Relaxed structures: BaIrCu

In BaIrCu, one Ba atom in 12 was replaced by Ca, Sr or La. All runs used one cell of 36 atoms, in which the atoms and the lattice relaxed.

BaIrCu (C2/m), relaxed in HSE06:
{"group": "C2/m", "cell": {"a": 11.847, "b": 4.452, "c": 6.144, "beta": 112.57}, "sites": [["Ba", "4i", 0.1054, 0, 0.3066], ["Cu", "4i", 0.098, 0.5, 0.6987], ["Ir", "4i", 0.218, 0, 0.921]]}

Ca substituting for Ba in BaIrCu (C2/m), 1 in 12, relaxed in r2SCAN:
36
Lattice="-3.4036 6.6567 -5.6025 -3.4036 -6.6567 -5.6025 -11.6848 0 0.0012" pbc="T T T"
Ir -9.478 0 -10.734
Cu -14.591 0 -9.474
Ca -6.356 0 -9.42
Cu -7.298 -2.185 -7.381
Ba -9.663 0 -7.364
Cu -7.298 2.185 -7.381
Cu -13.218 -4.431 -7.297
Ba -9.747 -4.403 -7.326
Ba -15.583 -2.205 -7.321
Cu -13.186 0 -7.309
Ba -15.583 2.205 -7.321
Cu -13.218 4.431 -7.297
Ba -9.747 4.403 -7.326
Ir -6.531 -4.438 -6.073
Ir -12.312 -2.223 -6.079
Ir -6.461 0 -6.127
Ir -12.312 2.223 -6.079
Ir -6.531 4.438 -6.073
Ir -12.055 -4.433 -5.087
Ir -6.162 -2.215 -5.142
Ir -11.931 0 -5.149
Ir -6.162 2.215 -5.142
Ir -12.055 4.433 -5.087
Cu -5.193 -4.465 -3.956
Cu -5.193 4.465 -3.956
Ba -8.777 -4.454 -3.889
Cu -11.119 -2.22 -3.883
Ba -2.911 -2.213 -3.881
Ba -8.765 0 -3.869
Cu -5.317 0 -3.889
Cu -11.119 2.22 -3.883
Ba -2.911 2.213 -3.881
Ba -8.777 4.454 -3.889
Ba -12.165 0 -1.675
Cu -4.001 0 -1.663
Ir -9.127 0 -0.362

Ca substituting for Ba in BaIrCu (C2/m), 1 in 12, relaxed in PBEsol:
36
Lattice="-3.3523 6.6092 -5.5369 -3.3523 -6.6092 -5.5369 -11.4771 0 -0.0179" pbc="T T T"
Ir -9.318 0 -10.593
Cu -14.351 0 -9.371
Ca -6.243 0 -9.316
Ba -15.322 -2.195 -7.25
Cu -7.187 -2.175 -7.296
Ba -9.512 0 -7.285
Ba -15.322 2.195 -7.25
Cu -7.187 2.175 -7.296
Cu -12.997 -4.399 -7.235
Ba -9.594 -4.374 -7.248
Cu -12.973 0 -7.241
Cu -12.997 4.399 -7.235
Ba -9.594 4.374 -7.248
Ir -6.357 0 -6.076
Ir -6.43 -4.406 -6.029
Ir -12.114 -2.206 -6.044
Ir -12.114 2.206 -6.044
Ir -6.43 4.406 -6.029
Ir -6.055 -2.2 -5.061
Ir -11.727 0 -5.081
Ir -6.055 2.2 -5.061
Ir -11.845 -4.402 -5.024
Ir -11.845 4.402 -5.024
Ba -8.621 -4.426 -3.854
Cu -5.108 -4.424 -3.908
Cu -10.924 -2.206 -3.853
Cu -10.924 2.206 -3.853
Ba -8.621 4.426 -3.854
Cu -5.108 4.424 -3.908
Ba -2.861 -2.192 -3.832
Ba -8.607 0 -3.836
Cu -5.223 0 -3.84
Ba -2.861 2.192 -3.832
Ba -11.957 0 -1.684
Cu -3.938 0 -1.651
Ir -8.951 0 -0.409

Ca substituting for Ba in BaIrCu (C2/m), 1 in 12, relaxed in HSE06:
36
Lattice="-3.501 6.6653 -5.6851 -3.501 -6.6653 -5.6851 -11.7804 0 -0.1437" pbc="T T T"
Ir -9.721 0 -10.954
Cu -14.826 0 -9.746
Ca -6.487 0 -9.567
Ba -15.809 -2.211 -7.565
Ba -15.809 2.211 -7.565
Cu -13.418 -4.434 -7.499
Ba -9.923 -4.406 -7.492
Cu -7.453 -2.189 -7.508
Cu -13.394 0 -7.499
Ba -9.844 0 -7.536
Cu -7.453 2.189 -7.508
Cu -13.418 4.434 -7.499
Ba -9.923 4.406 -7.492
Ir -6.66 -4.441 -6.171
Ir -12.487 -2.226 -6.249
Ir -6.592 0 -6.217
Ir -12.487 2.226 -6.249
Ir -6.66 4.441 -6.171
Ir -12.093 0 -5.358
Ir -12.223 -4.44 -5.299
Ir -6.281 -2.218 -5.281
Ir -6.281 2.218 -5.281
Ir -12.223 4.44 -5.299
Cu -5.276 -4.476 -4.073
Cu -11.257 -2.223 -4.066
Cu -11.257 2.223 -4.066
Cu -5.276 4.476 -4.073
Ba -8.893 -4.462 -4.026
Ba -2.975 -2.213 -3.951
Ba -8.883 0 -4.021
Cu -5.403 0 -4
Ba -2.975 2.213 -3.951
Ba -8.893 4.462 -4.026
Ba -12.279 0 -1.814
Cu -4.06 0 -1.712
Ir -9.19 0 -0.464

Sr substituting for Ba in BaIrCu (C2/m), 1 in 12, relaxed in r2SCAN:
36
Lattice="-3.4051 6.6627 -5.619 -3.4051 -6.6627 -5.619 -11.7119 0 0.0146" pbc="T T T"
Ir -9.509 0 -10.764
Cu -14.6 0 -9.502
Sr -6.33 0 -9.477
Cu -7.337 -2.204 -7.36
Ba -9.707 0 -7.362
Cu -7.337 2.204 -7.36
Cu -13.23 -4.438 -7.322
Ba -9.755 -4.425 -7.34
Ba -15.601 -2.221 -7.325
Cu -13.221 0 -7.32
Ba -15.601 2.221 -7.325
Cu -13.23 4.438 -7.322
Ba -9.755 4.425 -7.34
Ir -6.528 -4.442 -6.083
Ir -12.358 -2.223 -6.084
Ir -6.487 0 -6.109
Ir -12.358 2.223 -6.084
Ir -6.528 4.442 -6.083
Ir -12.051 -4.441 -5.117
Ir -6.161 -2.219 -5.146
Ir -11.98 0 -5.148
Ir -6.161 2.219 -5.146
Ir -12.051 4.441 -5.117
Ba -8.791 -4.454 -3.89
Cu -5.245 -4.455 -3.933
Cu -11.148 -2.224 -3.895
Ba -2.921 -2.218 -3.886
Ba -8.781 0 -3.885
Cu -5.31 0 -3.895
Cu -11.148 2.224 -3.895
Ba -2.921 2.218 -3.886
Ba -8.791 4.454 -3.89
Cu -5.245 4.455 -3.933
Ba -12.186 0 -1.695
Cu -3.988 0 -1.68
Ir -9.043 0 -0.424

Sr substituting for Ba in BaIrCu (C2/m), 1 in 12, relaxed in PBEsol:
36
Lattice="-3.3589 6.6153 -5.5506 -3.3589 -6.6153 -5.5506 -11.5118 0 -0.0107" pbc="T T T"
Ir -9.366 0 -10.619
Cu -14.365 0 -9.402
Sr -6.234 0 -9.366
Cu -13.024 -4.407 -7.255
Ba -9.61 -4.395 -7.262
Ba -15.356 -2.207 -7.26
Cu -7.234 -2.19 -7.276
Cu -13.018 0 -7.253
Ba -9.566 0 -7.282
Ba -15.356 2.207 -7.26
Cu -7.234 2.19 -7.276
Cu -13.024 4.407 -7.255
Ba -9.61 4.395 -7.262
Ir -6.394 0 -6.058
Ir -6.433 -4.411 -6.037
Ir -12.167 -2.207 -6.049
Ir -12.167 2.207 -6.049
Ir -6.433 4.411 -6.037
Ir -11.848 -4.41 -5.054
Ir -6.061 -2.204 -5.067
Ir -11.785 0 -5.082
Ir -6.061 2.204 -5.067
Ir -11.848 4.41 -5.054
Ba -8.642 -4.424 -3.855
Cu -5.164 -4.419 -3.886
Cu -10.961 -2.209 -3.865
Ba -8.632 0 -3.85
Cu -10.961 2.209 -3.865
Ba -8.642 4.424 -3.855
Cu -5.164 4.419 -3.886
Ba -2.875 -2.201 -3.838
Cu -5.222 0 -3.848
Ba -2.875 2.201 -3.838
Ba -11.989 0 -1.706
Cu -3.928 0 -1.671
Ir -8.883 0 -0.466

Sr substituting for Ba in BaIrCu (C2/m), 1 in 12, relaxed in HSE06:
36
Lattice="-3.5025 6.6715 -5.7027 -3.5025 -6.6715 -5.7027 -11.8039 0 -0.1325" pbc="T T T"
Ir -9.737 0 -10.985
Cu -14.83 0 -9.778
Sr -6.488 0 -9.627
Ba -15.825 -2.223 -7.572
Ba -15.825 2.223 -7.572
Cu -13.43 -4.442 -7.523
Ba -9.929 -4.431 -7.509
Cu -7.492 -2.209 -7.486
Cu -13.423 0 -7.516
Ba -9.887 0 -7.532
Cu -7.492 2.209 -7.486
Cu -13.43 4.442 -7.523
Ba -9.929 4.431 -7.509
Ir -12.529 -2.226 -6.258
Ir -12.529 2.226 -6.258
Ir -6.651 -4.447 -6.182
Ir -6.617 0 -6.206
Ir -6.651 4.447 -6.182
Ir -12.141 0 -5.36
Ir -12.213 -4.448 -5.333
Ir -6.277 -2.222 -5.287
Ir -6.277 2.222 -5.287
Ir -12.213 4.448 -5.333
Cu -11.281 -2.227 -4.083
Cu -11.281 2.227 -4.083
Ba -8.903 -4.46 -4.033
Cu -5.331 -4.462 -4.048
Ba -2.985 -2.22 -3.959
Ba -8.895 0 -4.033
Cu -5.395 0 -4.011
Ba -2.985 2.22 -3.959
Ba -8.903 4.46 -4.033
Cu -5.331 4.462 -4.048
Ba -12.304 0 -1.846
Cu -4.043 0 -1.725
Ir -9.112 0 -0.52

La substituting for Ba in BaIrCu (C2/m), 1 in 12, relaxed in r2SCAN:
36
Lattice="-3.4217 6.6587 -5.6214 -3.4217 -6.6587 -5.6214 -11.6816 0 -0.0378" pbc="T T T"
Ir -9.433 0 -10.772
Cu -14.62 0 -9.529
La -6.441 0 -9.492
Ba -9.76 -4.397 -7.36
Ba -15.581 -2.236 -7.362
Cu -7.317 -2.21 -7.414
Cu -13.206 0 -7.363
Ba -9.696 0 -7.396
Ba -15.581 2.236 -7.362
Cu -7.317 2.21 -7.414
Ba -9.76 4.397 -7.36
Cu -13.239 -4.441 -7.34
Cu -13.239 4.441 -7.34
Ir -6.471 0 -6.203
Ir -6.534 -4.443 -6.102
Ir -12.325 -2.228 -6.133
Ir -12.325 2.228 -6.133
Ir -6.534 4.443 -6.102
Ir -6.187 -2.21 -5.172
Ir -11.934 0 -5.211
Ir -6.187 2.21 -5.172
Ir -12.088 -4.431 -5.112
Ir -12.088 4.431 -5.112
Cu -5.216 -4.425 -3.975
Cu -5.216 4.425 -3.975
Ba -8.783 -4.455 -3.923
Cu -11.115 -2.226 -3.943
Ba -2.93 -2.186 -3.893
Ba -8.764 0 -3.899
Cu -5.351 0 -3.922
Cu -11.115 2.226 -3.943
Ba -2.93 2.186 -3.893
Ba -8.783 4.455 -3.923
Ba -12.186 0 -1.823
Cu -3.998 0 -1.644
Ir -9.199 0 -0.343

La substituting for Ba in BaIrCu (C2/m), 1 in 12, relaxed in PBEsol:
36
Lattice="-3.3702 6.6138 -5.5438 -3.3702 -6.6138 -5.5438 -11.4746 0 -0.0562" pbc="T T T"
Ir -9.277 0 -10.607
Cu -14.384 0 -9.398
La -6.314 0 -9.357
Cu -13.019 -4.41 -7.262
Ba -9.612 -4.367 -7.271
Ba -15.325 -2.229 -7.271
Cu -7.206 -2.198 -7.314
Cu -12.998 0 -7.273
Ba -9.541 0 -7.306
Ba -15.325 2.229 -7.271
Cu -7.206 2.198 -7.314
Cu -13.019 4.41 -7.262
Ba -9.612 4.367 -7.271
Ir -12.126 -2.212 -6.085
Ir -6.366 0 -6.147
Ir -12.126 2.212 -6.085
Ir -6.44 -4.412 -6.049
Ir -6.44 4.412 -6.049
Ir -6.08 -2.195 -5.076
Ir -11.721 0 -5.13
Ir -6.08 2.195 -5.076
Ir -11.882 -4.402 -5.033
Ir -11.882 4.402 -5.033
Ba -8.629 -4.433 -3.881
Cu -5.123 -4.393 -3.926
Cu -10.917 -2.212 -3.902
Ba -8.603 0 -3.856
Cu -5.252 0 -3.866
Cu -10.917 2.212 -3.902
Ba -8.629 4.433 -3.881
Cu -5.123 4.393 -3.926
Ba -2.876 -2.166 -3.835
Ba -2.876 2.166 -3.835
Ba -11.98 0 -1.815
Cu -3.943 0 -1.63
Ir -9.022 0 -0.393

La substituting for Ba in BaIrCu (C2/m), 1 in 12, relaxed in HSE06:
36
Lattice="-3.5159 6.6654 -5.7234 -3.5159 -6.6654 -5.7234 -11.7581 0 -0.1878" pbc="T T T"
Ir -9.634 0 -11.027
Cu -14.837 0 -9.841
La -6.6 0 -9.694
Cu -13.418 -4.445 -7.573
Ba -15.785 -2.238 -7.642
Cu -7.459 -2.214 -7.575
Cu -13.391 0 -7.59
Ba -9.851 0 -7.6
Ba -15.785 2.238 -7.642
Cu -7.459 2.214 -7.575
Cu -13.418 4.445 -7.573
Ba -9.919 -4.399 -7.542
Ba -9.919 4.399 -7.542
Ir -12.485 -2.229 -6.324
Ir -6.591 0 -6.311
Ir -12.485 2.229 -6.324
Ir -6.636 -4.449 -6.21
Ir -6.636 4.449 -6.21
Ir -12.086 0 -5.45
Ir -12.249 -4.435 -5.346
Ir -6.305 -2.211 -5.338
Ir -6.305 2.211 -5.338
Ir -12.249 4.435 -5.346
Ba -8.881 -4.461 -4.072
Cu -5.295 -4.423 -4.088
Cu -11.237 -2.231 -4.149
Ba -8.873 0 -4.077
Cu -11.237 2.231 -4.149
Cu -5.295 4.423 -4.088
Ba -8.881 4.461 -4.072
Ba -2.999 -2.185 -3.978
Cu -5.443 0 -4.04
Ba -2.999 2.185 -3.978
Ba -12.277 0 -1.995
Cu -4.043 0 -1.682
Ir -9.261 0 -0.441
